Crystal record: V7Ru6P8 (P6/m)

The starting structure is that of Ta7Ru6B8 (P6/m), with Ta replaced by V, and B replaced by P.

Method
VASP relaxed the atoms and the lattice in PBE, with PBE PAW potentials (P, V_pv, Ru_pv), a 520 eV cutoff, Gaussian smearing of 0.1 eV and 3×3×8 k-points along the computed cell's own vectors. The spins are collinear and spin–orbit coupling is left out, so no moment has an orbital part. An atom's moment is the part within a sphere round it, so the atoms' moments needn't add up to the cell's. In a test, such moments on V to Ni lay typically 0.2 to 0.4 μB from measured ordered moments.

Computing times, on virtual CPUs of a shared server
Method | k-points | Work | Runs | Total CPU time
PBE (VASP) | 3×3×8 | 1 cell of 21 atoms, relaxed | 7 | 4.8 h
A total includes any relaxation, mostly from another method's geometry, and further runs for band edges, spin states, other properties or references, whose cells and meshes can differ.

A machine-learned potential finds that the relaxed structure, once disturbed, distorts and gains about 195 meV per atom or more. The PBE formation energy is against the pure elements, each relaxed by the same method, and has no fitted corrections. In a test on known compounds, such values lay typically 0.05 eV per atom from measured enthalpies, and over 0.18 in one case of ten. It doesn't show whether the crystal is stable against other compounds.

Structure
The crystal is hexagonal, P6/m (No. 175), with a = 10.237 Å, c = 3.095 Å. These and the sites are of the conventional cell, and the computed one has 21 atoms.

Element | Site | Position | Spin moment in PBE (μB)
P | 2c | 1/3, 2/3, 0 | 0.00
P | 6k | 0.0778, 0.2681, 1/2 | 0.00
V | 1a | 0, 0, 0 | −0.93
V | 6j | 0.3714, 0.0917, 0 | 0.31
Ru | 6k | 0.1432, 0.5287, 1/2 | 0.00

Results
Property | Method and value
Net spin moment of the 21-atom cell | PBE gives 1.13 μB
Formation energy | PBE gives −0.291 eV/atom
Volume | PBE gives 13.38 Å³ per atom

In PBE the state given has antiparallel spins that don't cancel, and no gap or one of under 0.1 eV. Its spins started with sizes of 2.5 μB on V. The crystal was relaxed from a start with parallel spins. No other order was tried, so the true one is left open. The relaxation kept the symmetry of the atoms and their starting spins. Any distortions of under 0.02 Å were then averaged out.